Relaxed structures from a DFT study of As on O's site in HfO2 (Pca21)

They can include metastable forms and reference structures, such as a clean host or a free molecule. Learned potentials proposed many of the starting structures, and made any amorphous part.

A periodic cell (AsHf64O127, charge +3), relaxed in r2SCAN:
192
Lattice="0 10.0601 10.1175 0 10.0601 -10.1175 -10.4923 10.0601 0" pbc="T T T"
O -3.841 14.866 -8.856
O -1.105 10.373 -8.817
O -6.459 15.297 -8.85
O -7.195 17.99 -8.27
O -1.7 12.814 -8.156
As -0.103 11.729 -8.115
Hf -5.433 13.938 -7.579
Hf -8.027 16.257 -7.581
Hf -0.166 8.777 -7.472
Hf -2.963 11.176 -7.476
O -1.474 10.196 -6.301
O -4.024 14.904 -6.32
O -6.65 15.276 -6.325
O -9.201 19.851 -6.304
O -0.707 7.858 -5.753
O -5.952 12.921 -5.783
O -8.577 17.229 -5.76
O -3.358 17.289 -5.799
O -5.957 17.92 -5.768
O -8.568 22.301 -5.816
O -3.347 12.235 -5.732
O -0.686 13.051 -5.693
Hf -7.693 13.917 -5.064
Hf -10.311 21.315 -5.09
Hf -2.478 8.871 -5.001
Hf -5.113 11.257 -5.008
Hf -2.462 13.919 -5
Hf -10.308 16.223 -5.04
Hf -5.076 16.256 -5.036
Hf -7.692 18.893 -5.008
O -1.221 5.227 -3.797
O -3.838 9.879 -3.78
O -6.451 10.232 -3.779
O -1.199 10.264 -3.804
O -9.092 14.871 -3.785
O -3.845 14.898 -3.779
O -6.469 15.275 -3.783
O -1.21 15.282 -3.783
O -9.087 19.944 -3.803
O -3.828 19.928 -3.785
O -6.45 20.294 -3.778
O -9.055 24.981 -3.761
O -7.153 12.9 -3.277
O -1.912 17.918 -3.268
O -9.772 22.308 -3.288
O -7.146 22.965 -3.252
O -1.913 7.899 -3.232
O -4.554 12.232 -3.216
O -1.934 12.928 -3.224
O -9.785 17.257 -3.241
O -4.538 17.26 -3.242
O -7.17 17.937 -3.21
Hf -0.181 3.868 -2.551
Hf -7.984 11.202 -2.589
Hf -2.797 6.215 -2.538
Hf -5.41 8.878 -2.507
Hf -0.162 8.905 -2.534
Hf -2.79 11.234 -2.509
Hf -5.431 13.917 -2.502
Hf -0.16 13.909 -2.521
Hf -2.799 16.241 -2.527
Hf -8.056 16.253 -2.511
Hf -5.417 18.939 -2.51
Hf -8.041 21.284 -2.526
O -1.415 5.23 -1.276
O -4.028 9.865 -1.255
O -1.406 10.249 -1.27
O -4.047 14.907 -1.258
O -6.676 15.274 -1.253
O -1.412 15.283 -1.261
O -9.275 19.93 -1.269
O -4.034 19.93 -1.256
O -6.651 20.315 -1.255
O -9.276 24.957 -1.255
O -6.646 10.261 -1.243
O -9.298 14.899 -1.244
O -0.765 2.871 -0.78
O -8.578 12.243 -0.793
O -3.339 7.196 -0.713
O -5.969 7.887 -0.706
O -0.707 7.893 -0.712
O -3.333 12.234 -0.702
O -5.974 12.924 -0.693
O -0.703 12.917 -0.719
O -8.584 17.252 -0.688
O -3.344 17.255 -0.726
O -5.952 17.942 -0.702
O -0.711 17.95 -0.724
O -8.573 22.296 -0.729
O -3.315 22.292 -0.702
O -5.941 22.976 -0.71
O -8.551 27.302 -0.673
Hf -10.287 11.218 -0.43
Hf -2.483 3.902 -0.067
Hf -5.081 6.19 -0.018
Hf -7.677 8.881 0.019
Hf -2.449 8.897 0.002
Hf -5.061 11.237 0.006
Hf -7.718 13.913 0.003
Hf -2.445 13.919 0.008
Hf -5.101 16.243 0.015
Hf -10.326 16.289 -0.006
Hf -2.485 18.874 -0.031
Hf -7.695 18.957 -0.004
Hf -10.316 21.297 0.007
Hf -5.073 21.289 0
Hf -7.702 23.964 0.018
Hf -10.314 26.312 -0.007
O -9.083 10.141 1.238
O -1.302 5.248 1.259
O -3.821 9.872 1.274
O -6.409 10.225 1.3
O -1.203 10.253 1.259
O -9.145 14.85 1.323
O -3.844 14.903 1.264
O -6.492 15.254 1.274
O -1.212 15.302 1.269
O -9.074 19.922 1.261
O -3.808 19.918 1.273
O -6.441 20.308 1.275
O -9.081 24.971 1.272
O -4.571 7.186 1.787
O -1.932 7.908 1.83
O -4.571 12.234 1.823
O -7.283 12.878 1.806
O -1.923 12.929 1.816
O -4.54 17.263 1.8
O -7.177 17.948 1.814
O -1.909 17.999 1.801
O -9.78 22.299 1.811
O -4.494 22.321 1.818
O -7.15 22.976 1.817
O -9.768 27.349 1.802
O -9.822 17.213 1.85
Hf -2.868 6.26 2.517
Hf -0.172 8.899 2.534
Hf -2.793 11.241 2.53
Hf -5.433 13.911 2.544
Hf -0.175 13.917 2.532
Hf -2.804 16.263 2.528
Hf -5.445 18.92 2.538
Hf -8.052 21.293 2.544
Hf -5.381 8.862 2.555
Hf -7.844 11.146 2.645
Hf -8.032 16.286 2.554
Hf -0.235 4.247 2.694
O -1.427 5.357 3.823
O -4.023 9.876 3.803
O -1.413 10.263 3.783
O -4.053 14.907 3.777
O -6.675 15.26 3.806
O -1.418 15.282 3.79
O -9.294 19.947 3.776
O -4.098 19.945 3.819
O -6.677 20.31 3.807
O -9.276 24.952 3.791
O -6.586 10.204 3.85
O -9.272 14.984 3.874
O -3.334 12.237 4.342
O -5.976 12.879 4.313
O -8.572 17.291 4.346
O -3.332 17.269 4.331
O -5.958 17.929 4.326
O -0.688 7.936 4.383
O -0.697 12.931 4.356
O -8.579 22.289 4.372
Hf -2.457 8.901 5.05
Hf -5.048 11.231 5.089
Hf -7.693 13.916 5.101
Hf -2.454 13.918 5.053
Hf -5.076 16.259 5.064
Hf -7.693 18.949 5.059
Hf -10.332 21.288 5.055
Hf -10.302 16.349 5.156
O -1.224 10.246 6.312
O -3.833 14.905 6.316
O -6.442 15.269 6.33
O -9.081 19.929 6.28
O -4.535 12.231 6.88
O -1.923 12.923 6.854
O -9.758 17.258 6.916
O -4.531 17.27 6.865
O -7.152 17.943 6.875
O -9.823 22.22 6.968
Hf -0.198 8.852 7.542
Hf -2.809 11.245 7.576
Hf -5.418 13.907 7.592
Hf -8.004 16.261 7.627
O -1.428 10.203 8.815
O -4.012 14.885 8.845
O -9.2 19.811 8.763
O -6.636 15.265 8.862

A periodic cell (AsHf32O63, charge +5), relaxed in r2SCAN:
96
Lattice="10.4923 0 0 5.2462 -10.0601 0 5.2462 0 -10.1175" pbc="T T T"
O 11.905 -10.01 -8.91
O 14.558 -9.894 -8.854
O 11.845 -5.268 -8.865
O 17.118 -5.277 -8.862
O 9.171 -4.773 -8.901
O 14.482 -4.818 -8.873
O 11.854 -0.256 -8.882
O 19.854 -9.671 -8.844
O 16.348 -7.867 -8.355
O 5.938 -2.864 -8.383
O 13.689 -7.207 -8.324
O 11.156 -2.962 -8.29
O 8.516 -2.126 -8.283
O 13.818 -2.068 -8.296
O 8.667 -7.261 -8.166
Hf 17.809 -8.922 -7.574
As 9.994 -8.378 -7.612
Hf 15.505 -6.154 -7.584
Hf 7.624 -3.84 -7.628
Hf 12.974 -3.816 -7.601
Hf 5.132 -1.291 -7.557
Hf 10.301 -1.258 -7.591
Hf 13.115 -8.958 -7.513
Hf 10.316 -5.728 -7.532
O 9.218 -9.552 -6.474
O 14.369 -9.913 -6.296
O 6.436 -5.202 -6.348
O 11.733 -5.119 -6.294
O 14.324 -4.813 -6.328
O 9.067 -4.748 -6.327
O 6.469 -0.161 -6.348
O 11.691 -0.191 -6.324
O 9.881 -7.19 -5.977
O 7.105 -7.868 -5.791
O 12.416 -7.874 -5.805
O 15.006 -7.223 -5.818
O 7.093 -2.822 -5.846
O 12.413 -2.832 -5.796
O 9.793 -2.175 -5.76
O 4.519 -2.091 -5.806
Hf 8 -6.193 -5.074
Hf 5.406 -3.857 -5.051
Hf 15.876 -8.878 -4.986
Hf 13.309 -6.202 -5.036
Hf 10.68 -3.805 -4.975
Hf 13.255 -1.254 -4.958
Hf 8.05 -1.223 -5.048
Hf 10.787 -8.887 -4.887
O 9.315 -9.933 -3.86
O 14.53 -9.9 -3.774
O 6.657 -5.245 -3.829
O 11.91 -5.235 -3.789
O 9.273 -4.875 -3.826
O 14.543 -4.86 -3.796
O 6.699 -0.183 -3.792
O 11.918 -0.181 -3.819
O 8.653 -7.275 -3.41
O 13.856 -7.226 -3.25
O 5.969 -2.873 -3.271
O 3.339 -2.211 -3.26
O 8.594 -2.227 -3.282
O 5.963 -7.927 -3.189
O 11.256 -7.889 -3.196
O 11.245 -2.871 -3.237
Hf 7.762 -8.902 -2.588
Hf 7.705 -3.895 -2.555
Hf 10.308 -1.233 -2.559
Hf 12.992 -8.895 -2.493
Hf 5.089 -6.218 -2.522
Hf 10.318 -6.193 -2.542
Hf 12.973 -3.901 -2.514
Hf 5.101 -1.208 -2.528
O 1.276 -0.294 -1.354
O 9.096 -9.887 -1.3
O 14.361 -9.919 -1.268
O 11.734 -5.267 -1.281
O 6.479 -5.229 -1.287
O 3.857 -4.884 -1.28
O 9.103 -4.855 -1.3
O 6.478 -0.216 -1.288
O 7.153 -7.905 -0.768
O 9.752 -7.225 -0.773
O 12.429 -7.932 -0.663
O 4.55 -7.225 -0.655
O 1.931 -2.904 -0.7
O 7.15 -2.875 -0.73
O 4.528 -2.18 -0.729
O 9.773 -2.187 -0.724
Hf 5.476 -8.998 -0.293
Hf 10.621 -8.923 -0.076
Hf 13.251 -6.195 -0.062
Hf 5.408 -3.867 -0.063
Hf 10.662 -3.893 -0.059
Hf 8.039 -6.216 -0.032
Hf 2.805 -1.189 -0.011
Hf 8.006 -1.234 -0.04

A periodic cell (AsHf64O127, charge +5), relaxed in r2SCAN:
192
Lattice="0 10.0601 10.1175 0 10.0601 -10.1175 -10.4923 10.0601 0" pbc="T T T"
O -1.136 10.472 -8.836
O -3.85 14.858 -8.85
O -6.473 15.316 -8.842
O -7.199 18.001 -8.266
O -1.818 12.866 -8.144
As -0.48 11.766 -7.607
Hf -5.466 13.974 -7.564
Hf -8.029 16.261 -7.581
Hf -0.124 8.758 -7.534
Hf -3.152 11.198 -7.545
O -1.244 10.596 -6.471
O -4.036 14.919 -6.317
O -6.667 15.293 -6.314
O -9.258 19.952 -6.32
O -0.607 12.944 -5.952
O -0.744 7.988 -5.769
O -3.374 12.259 -5.776
O -5.96 12.934 -5.767
O -8.628 17.299 -5.8
O -3.358 17.295 -5.793
O -5.961 17.93 -5.769
O -8.567 22.312 -5.796
Hf -7.707 13.92 -5.051
Hf -5.122 11.27 -4.988
Hf -2.487 13.943 -5.035
Hf -10.324 16.259 -5.043
Hf -5.079 16.268 -5.036
Hf -7.667 18.903 -5.016
Hf -2.525 8.773 -4.898
Hf -10.2 21.296 -4.864
O -1.19 10.188 -3.867
O -1.213 5.228 -3.787
O -3.838 9.898 -3.765
O -6.456 10.25 -3.763
O -9.103 14.905 -3.793
O -3.823 14.885 -3.794
O -6.464 15.279 -3.782
O -1.208 15.262 -3.808
O -3.823 19.926 -3.789
O -9.031 19.962 -3.767
O -6.429 20.296 -3.77
O -9.059 24.976 -3.765
O -1.853 12.859 -3.363
O -7.166 12.914 -3.253
O -9.784 17.28 -3.253
O -1.906 17.923 -3.264
O -7.138 22.973 -3.26
O -1.922 7.864 -3.21
O -4.54 12.253 -3.225
O -4.532 17.246 -3.241
O -7.156 17.934 -3.237
O -9.733 22.323 -3.201
Hf -8.007 11.22 -2.556
Hf -0.167 3.857 -2.524
Hf -2.811 6.172 -2.519
Hf -5.423 8.879 -2.494
Hf -0.15 8.887 -2.497
Hf -2.796 11.253 -2.509
Hf -5.435 13.927 -2.502
Hf -0.166 13.953 -2.505
Hf -8.044 16.256 -2.517
Hf -2.796 16.254 -2.532
Hf -5.4 18.927 -2.519
Hf -7.976 21.307 -2.472
O -1.406 5.205 -1.274
O -4.031 9.874 -1.251
O -1.41 10.249 -1.298
O -9.283 14.903 -1.254
O -4.043 14.916 -1.267
O -6.668 15.284 -1.255
O -1.406 15.283 -1.275
O -9.269 19.938 -1.261
O -4.02 19.925 -1.268
O -9.268 24.959 -1.254
O -6.658 10.258 -1.234
O -6.634 20.299 -1.25
O -3.336 7.19 -0.709
O -5.964 7.887 -0.701
O -0.712 7.897 -0.716
O -8.604 12.222 -0.715
O -3.336 12.252 -0.73
O -5.979 12.924 -0.7
O -0.719 12.919 -0.741
O -8.593 17.267 -0.703
O -3.335 17.259 -0.72
O -5.956 17.945 -0.706
O -0.714 17.969 -0.699
O -8.557 22.289 -0.689
O -3.32 22.278 -0.677
O -5.962 22.966 -0.733
O -8.557 27.314 -0.682
O -0.702 2.858 -0.627
Hf -10.287 11.136 -0.284
Hf -2.488 3.891 -0.064
Hf -5.078 6.193 -0.013
Hf -7.676 8.88 0.027
Hf -2.462 8.903 0.005
Hf -5.067 11.239 0.008
Hf -7.702 13.913 -0.005
Hf -2.453 13.927 0.017
Hf -10.321 16.297 -0.026
Hf -5.101 16.25 0.011
Hf -2.49 18.887 -0.026
Hf -7.705 18.959 0.005
Hf -10.322 21.306 0.012
Hf -5.112 21.272 -0.041
Hf -7.702 23.976 0.029
Hf -10.313 26.313 -0.021
O -1.322 5.29 1.231
O -9.089 10.113 1.229
O -1.216 10.262 1.248
O -3.829 9.882 1.272
O -6.419 10.243 1.302
O -9.136 14.86 1.291
O -3.847 14.911 1.26
O -6.49 15.261 1.274
O -1.221 15.325 1.267
O -9.094 19.916 1.269
O -3.889 19.898 1.251
O -6.473 20.321 1.272
O -9.092 24.981 1.271
O -4.577 7.194 1.792
O -1.938 7.923 1.833
O -4.568 12.246 1.813
O -7.3 12.895 1.819
O -1.923 12.944 1.815
O -4.538 17.263 1.813
O -7.183 17.954 1.812
O -1.911 18.058 1.835
O -9.792 22.304 1.813
O -4.59 22.329 1.786
O -7.172 23.006 1.835
O -9.765 27.343 1.778
O -9.834 17.188 1.863
Hf -2.878 6.275 2.515
Hf -0.176 8.907 2.534
Hf -2.794 11.252 2.536
Hf -5.426 13.917 2.544
Hf -0.174 13.93 2.54
Hf -2.806 16.263 2.521
Hf -5.471 18.91 2.539
Hf -8.058 21.302 2.542
Hf -0.19 4.351 2.614
Hf -5.383 8.882 2.551
Hf -7.873 11.157 2.627
Hf -8.017 16.297 2.561
O -1.425 5.338 3.818
O -4.026 9.888 3.801
O -6.607 10.219 3.841
O -1.408 10.27 3.781
O -4.04 14.909 3.773
O -6.664 15.273 3.807
O -1.411 15.321 3.8
O -4.038 19.928 3.824
O -9.287 19.955 3.782
O -6.656 20.324 3.809
O -9.284 24.987 3.798
O -9.269 15.011 3.862
O -5.964 12.898 4.321
O -3.329 17.243 4.347
O -5.951 17.939 4.329
O -0.689 7.94 4.379
O -3.323 12.243 4.356
O -0.699 12.946 4.359
O -8.563 17.308 4.351
O -8.584 22.302 4.364
Hf -2.456 8.911 5.047
Hf -5.046 11.241 5.091
Hf -7.679 13.929 5.093
Hf -2.441 13.925 5.065
Hf -5.086 16.254 5.064
Hf -7.692 18.97 5.068
Hf -10.326 21.299 5.058
Hf -10.295 16.371 5.158
O -1.225 10.259 6.318
O -3.843 14.9 6.317
O -6.444 15.278 6.334
O -9.083 19.939 6.296
O -4.514 17.288 6.85
O -4.527 12.227 6.892
O -1.917 12.936 6.906
O -9.764 17.262 6.924
O -7.152 17.95 6.878
O -9.808 22.253 6.948
Hf -0.201 8.869 7.544
Hf -2.804 11.241 7.58
Hf -5.419 13.908 7.59
Hf -7.999 16.268 7.624
O -1.402 10.227 8.839
O -4.011 14.876 8.848
O -9.233 19.843 8.776
O -6.631 15.272 8.865

A periodic cell (AsHf32O63, charge +5), relaxed in r2SCAN:
96
Lattice="10.4923 0 0 5.2462 -10.0601 0 5.2462 0 -10.1175" pbc="T T T"
O 14.603 -9.926 -8.872
O 19.775 -9.784 -8.859
O 17.086 -5.21 -8.852
O 14.467 -4.945 -8.858
O 9.087 -4.647 -8.897
O 11.913 -0.217 -8.862
O 6.591 -0.041 -8.907
O 11.866 -5.391 -8.827
O 8.493 -7.183 -8.354
O 16.368 -7.897 -8.313
O 11.175 -2.988 -8.295
O 5.887 -2.815 -8.339
O 13.799 -2.145 -8.329
O 13.592 -7.304 -8.221
O 8.467 -1.984 -8.186
Hf 13.167 -9.353 -7.567
Hf 18.137 -8.92 -7.578
Hf 9.807 -5.976 -7.586
Hf 13.012 -3.813 -7.6
Hf 7.562 -3.723 -7.596
Hf 10.413 -1.273 -7.561
Hf 5.023 -1.133 -7.594
As 12.048 -6.905 -7.469
Hf 15.643 -6.171 -7.527
O 11.832 -5.442 -6.405
O 6.489 -0.198 -6.357
O 14.436 -9.988 -6.25
O 9.071 -9.876 -6.336
O 6.444 -5.19 -6.314
O 8.986 -4.776 -6.282
O 14.343 -4.85 -6.308
O 11.736 -0.223 -6.33
O 12.497 -7.875 -5.997
O 7.151 -7.887 -5.786
O 9.754 -7.206 -5.843
O 15.05 -7.228 -5.761
O 12.401 -2.94 -5.814
O 7.121 -2.843 -5.755
O 4.513 -2.174 -5.816
O 9.809 -2.223 -5.749
Hf 10.593 -8.921 -5.06
Hf 13.28 -1.208 -5.061
Hf 15.949 -8.906 -5.017
Hf 7.995 -6.236 -4.965
Hf 5.41 -3.825 -5.032
Hf 10.671 -3.825 -4.958
Hf 8.058 -1.246 -4.982
Hf 13.441 -6.175 -4.894
O 9.276 -9.88 -3.813
O 14.517 -9.878 -3.784
O 6.663 -5.223 -3.765
O 11.954 -5.19 -3.817
O 9.309 -4.885 -3.795
O 14.577 -4.867 -3.761
O 6.633 -0.189 -3.835
O 11.915 -0.201 -3.804
O 11.258 -7.847 -3.398
O 11.21 -2.863 -3.25
O 3.342 -2.19 -3.269
O 5.972 -7.913 -3.212
O 8.594 -7.227 -3.224
O 13.875 -7.226 -3.2
O 5.962 -2.854 -3.231
O 8.593 -2.198 -3.24
Hf 12.923 -8.915 -2.563
Hf 10.357 -6.225 -2.553
Hf 7.711 -8.915 -2.518
Hf 5.118 -6.235 -2.464
Hf 7.694 -3.855 -2.525
Hf 12.969 -3.842 -2.501
Hf 5.075 -1.176 -2.54
Hf 10.328 -1.187 -2.548
O 9.087 -9.886 -1.265
O 14.338 -9.867 -1.298
O 11.695 -5.218 -1.286
O 3.847 -4.862 -1.275
O 9.106 -4.822 -1.298
O 1.227 -0.236 -1.304
O 6.476 -0.205 -1.294
O 6.493 -5.218 -1.248
O 12.371 -7.877 -0.789
O 7.105 -7.9 -0.677
O 9.753 -7.222 -0.73
O 1.906 -2.881 -0.698
O 7.141 -2.873 -0.695
O 4.506 -2.188 -0.712
O 9.776 -2.157 -0.724
O 4.536 -7.181 -0.624
Hf 5.338 -8.976 -0.165
Hf 8.056 -6.185 -0.151
Hf 13.196 -6.178 -0.075
Hf 10.687 -8.901 -0.026
Hf 10.626 -3.867 -0.016
Hf 5.394 -3.841 -0.039
Hf 2.781 -1.192 -0.041
Hf 8.03 -1.181 -0.032

A periodic cell (AsHf32O63, charge +5), relaxed in r2SCAN:
96
Lattice="10.4923 0 0 5.2462 -10.0601 0 5.2462 0 -10.1175" pbc="T T T"
Hf 15.943 -8.906 -10.108
Hf 18.519 -6.216 -10.104
Hf 13.243 -1.245 -10.111
Hf 8.054 -1.141 -10.073
O 19.752 -9.873 -8.861
O 11.869 -5.461 -8.915
O 14.511 -4.899 -8.913
O 11.913 -0.214 -8.851
O 11.877 -10.015 -8.849
O 14.602 -9.903 -8.787
As 11.882 -7.241 -8.811
O 17.144 -5.203 -8.842
O 9.218 -4.77 -8.819
O 11.215 -2.99 -8.351
O 16.433 -7.865 -8.327
O 8.648 -7.251 -8.302
O 13.573 -7.322 -8.345
O 5.97 -2.8 -8.343
O 13.807 -2.19 -8.293
O 8.545 -2.099 -8.258
Hf 18.156 -8.909 -7.567
Hf 15.618 -6.183 -7.552
Hf 7.635 -3.791 -7.581
Hf 10.402 -1.283 -7.569
Hf 5.046 -1.172 -7.587
Hf 12.956 -3.831 -7.517
Hf 13.152 -9.198 -7.364
Hf 10 -6.022 -7.34
O 11.626 -5.209 -6.353
O 9.12 -9.861 -6.336
O 6.379 -5.231 -6.315
O 14.281 -4.923 -6.342
O 6.525 -0.285 -6.323
O 11.734 -0.216 -6.326
O 14.438 -10.048 -6.207
O 8.913 -4.844 -6.242
O 12.332 -7.91 -5.942
O 14.956 -7.346 -5.902
O 7.133 -7.913 -5.757
O 12.417 -2.867 -5.8
O 9.79 -2.283 -5.795
O 4.522 -2.198 -5.832
O 9.715 -7.218 -5.704
O 7.132 -2.905 -5.737
Hf 10.679 -8.928 -5.078
Hf 13.281 -6.276 -5.069
Hf 13.308 -1.192 -5.078
Hf 15.926 -8.93 -5.011
Hf 5.372 -3.861 -5.043
Hf 10.681 -3.863 -4.983
Hf 8.056 -1.298 -4.974
Hf 7.958 -6.275 -4.92
O 9.269 -9.857 -3.79
O 14.549 -9.916 -3.756
O 6.607 -5.226 -3.792
O 11.95 -5.243 -3.811
O 9.295 -4.906 -3.817
O 14.522 -4.885 -3.801
O 6.648 -0.209 -3.807
O 11.925 -0.236 -3.812
O 11.235 -7.887 -3.34
O 13.871 -7.269 -3.321
O 5.966 -2.844 -3.254
O 3.366 -2.188 -3.282
O 6.01 -7.918 -3.199
O 11.243 -2.9 -3.232
O 8.633 -2.22 -3.23
O 8.557 -7.177 -3.092
Hf 7.757 -8.979 -2.603
Hf 12.925 -8.908 -2.559
Hf 10.437 -6.2 -2.595
Hf 7.665 -3.855 -2.589
Hf 5.076 -6.235 -2.531
Hf 13.005 -3.875 -2.537
Hf 5.078 -1.18 -2.524
Hf 10.357 -1.229 -2.54
O 9.259 -4.653 -1.39
O 14.267 -9.943 -1.304
O 6.551 -5.236 -1.307
O 11.776 -5.224 -1.272
O 3.889 -4.882 -1.255
O 6.442 -0.211 -1.265
O 1.231 -0.127 -1.304
O 9.06 -9.827 -1.218
O 12.403 -7.895 -0.75
O 4.526 -7.261 -0.717
O 9.813 -7.164 -0.739
O 7.168 -2.92 -0.724
O 1.962 -2.821 -0.733
O 4.53 -2.167 -0.706
O 9.841 -2.094 -0.658
O 7.032 -7.72 -0.342
Hf 8.319 -5.952 -0.272
Hf 5.189 -9.081 -0.173
Hf 5.38 -3.855 -0.057
Hf 10.764 -3.793 -0.028

A periodic cell (AsHf64O127, charge +5), relaxed in r2SCAN:
192
Lattice="0 10.0601 10.1175 0 10.0601 -10.1175 -10.4923 10.0601 0" pbc="T T T"
O -1.225 10.257 -8.87
O -6.466 15.303 -8.855
O -3.858 14.887 -8.846
O -1.819 12.885 -8.285
O -7.204 18.015 -8.246
Hf -0.202 8.863 -7.558
Hf -2.822 11.221 -7.57
Hf -5.44 13.923 -7.571
Hf -8.039 16.253 -7.574
O -1.382 10.267 -6.324
O -4.076 14.905 -6.303
O -6.686 15.248 -6.339
O -9.227 19.848 -6.292
O -1.559 15.34 -6.208
O -6.572 20.173 -6.172
O -8.65 22.29 -5.907
O -0.713 7.881 -5.789
O -3.342 12.217 -5.779
O -3.376 17.312 -5.811
O -5.975 17.88 -5.773
O -5.962 12.906 -5.745
O -0.773 12.929 -5.71
O -8.574 17.204 -5.723
Hf -5.069 11.22 -5.068
Hf -7.708 13.911 -5.061
Hf -10.345 16.235 -5.065
Hf -2.451 8.883 -5.036
Hf -5.081 16.254 -5.041
Hf -10.326 21.273 -5.019
Hf -2.534 13.852 -4.931
Hf -7.691 18.83 -4.939
O -1.206 5.218 -3.766
O -3.851 9.86 -3.779
O -6.468 10.261 -3.778
O -1.221 10.257 -3.785
O -9.114 14.879 -3.811
O -3.844 14.917 -3.764
O -1.204 15.248 -3.754
O -6.473 15.252 -3.834
O -9.083 19.944 -3.784
O -3.814 19.928 -3.778
O -9.057 24.969 -3.796
O -6.432 20.291 -3.734
O -4.519 12.248 -3.284
O -9.779 17.286 -3.259
O -1.882 17.913 -3.276
O -9.77 22.311 -3.287
O -7.142 22.947 -3.297
O -1.913 7.888 -3.241
O -1.935 12.912 -3.177
O -4.522 17.263 -3.228
O -7.139 17.941 -3.182
O -7.184 12.947 -3.132
Hf -7.987 11.155 -2.625
Hf -5.355 13.931 -2.589
Hf -8.093 16.282 -2.592
Hf -0.163 3.842 -2.532
Hf -2.779 6.202 -2.51
Hf -5.415 8.868 -2.501
Hf -0.181 8.909 -2.523
Hf -2.807 11.21 -2.492
Hf -0.15 13.907 -2.487
Hf -2.773 16.253 -2.514
Hf -5.384 18.947 -2.478
Hf -8.024 21.286 -2.499
O -6.507 15.464 -1.39
O -1.419 10.235 -1.256
O -9.202 14.906 -1.295
O -3.999 14.882 -1.25
O -9.283 19.922 -1.256
O -9.264 24.983 -1.261
O -1.377 5.185 -1.237
O -4.056 9.874 -1.245
O -6.696 10.311 -1.206
O -1.388 15.299 -1.239
O -4.035 19.949 -1.243
O -6.663 20.314 -1.232
O -0.701 2.815 -0.684
O -3.329 7.2 -0.706
O -5.972 7.917 -0.687
O -0.713 7.879 -0.721
O -3.355 12.227 -0.694
O -0.706 12.916 -0.697
O -5.964 12.963 -0.73
O -8.567 17.223 -0.695
O -3.304 17.258 -0.723
O -0.688 17.994 -0.7
O -8.583 22.306 -0.729
O -3.315 22.291 -0.705
O -5.954 22.981 -0.727
O -8.569 27.362 -0.718
O -5.913 17.992 -0.639
O -8.707 12.41 -0.31
Hf -7.445 14.187 -0.256
Hf -0.035 0.986 -0.181
Hf -2.469 3.858 0.02
Hf -5.082 6.182 -0.024
Hf -2.465 8.898 0.02
Hf -5.061 11.232 0.031
Hf -2.438 13.919 0.014
Hf -10.355 16.308 -0.033
Hf -4.991 16.315 0.013
Hf -7.691 18.948 0.009
Hf -2.492 18.921 0.025
Hf -10.312 21.291 0.022
Hf -5.089 21.305 0.024
Hf -7.699 23.975 0.02
Hf -10.313 26.332 0.011
Hf -7.688 8.883 0.051
O -9.118 14.682 1.224
O -6.473 15.209 1.214
O -1.282 5.289 1.31
O -3.826 9.897 1.277
O -9.123 10.118 1.287
O -1.202 10.245 1.269
As -9.11 12.896 1.341
O -3.82 14.915 1.292
O -1.201 15.295 1.286
O -9.081 19.902 1.275
O -3.841 19.926 1.279
O -6.461 20.306 1.287
O -9.083 24.981 1.265
O -6.409 10.234 1.355
O -4.567 7.198 1.776
O -1.927 7.907 1.824
O -4.616 12.261 1.819
O -7.423 12.808 1.818
O -1.934 12.921 1.827
O -9.787 17.158 1.807
O -4.528 17.259 1.825
O -7.166 17.937 1.843
O -1.925 17.959 1.824
O -9.777 22.284 1.825
O -4.512 22.304 1.824
O -7.161 22.972 1.813
O -9.762 27.38 1.799
Hf -2.885 6.261 2.525
Hf -0.173 8.881 2.528
Hf -0.173 13.906 2.534
Hf -5.41 18.951 2.536
Hf -8.042 21.286 2.544
Hf -5.36 8.836 2.579
Hf -2.788 11.243 2.551
Hf -5.348 13.957 2.597
Hf -8.041 16.34 2.63
Hf -2.773 16.265 2.56
Hf -0.494 4.083 2.797
Hf -7.862 10.93 2.779
O -4.023 9.888 3.812
O -1.401 10.243 3.783
O -9.364 14.937 3.787
O -4.052 14.903 3.818
O -6.691 15.221 3.776
O -1.421 15.264 3.816
O -9.28 19.916 3.79
O -4.016 19.916 3.798
O -6.64 20.299 3.806
O -9.295 24.95 3.783
O -0.697 7.878 4.34
O -3.342 12.25 4.348
O -6.017 12.822 4.253
O -5.957 17.922 4.333
O -0.697 12.909 4.363
O -8.569 17.257 4.362
O -3.322 17.255 4.37
O -8.564 22.256 4.392
Hf -2.443 8.892 5.057
Hf -5.045 11.227 5.115
Hf -7.711 13.888 5.083
Hf -2.434 13.907 5.092
Hf -5.06 16.282 5.106
Hf -7.677 18.947 5.051
Hf -10.324 21.28 5.062
Hf -10.336 16.299 5.155
O -1.2 10.238 6.321
O -3.82 14.906 6.337
O -6.453 15.256 6.308
O -9.072 19.897 6.299
O -4.521 12.25 6.869
O -1.887 12.909 6.884
O -9.765 17.252 6.89
O -4.54 17.255 6.905
O -7.147 17.951 6.869
O -9.759 22.244 6.974
Hf -0.179 8.848 7.557
Hf -2.824 11.252 7.581
Hf -5.413 13.925 7.601
Hf -8.014 16.26 7.606
O -1.464 10.193 8.805
O -6.64 15.284 8.849
O -9.266 19.993 8.811
O -4.012 14.888 8.858
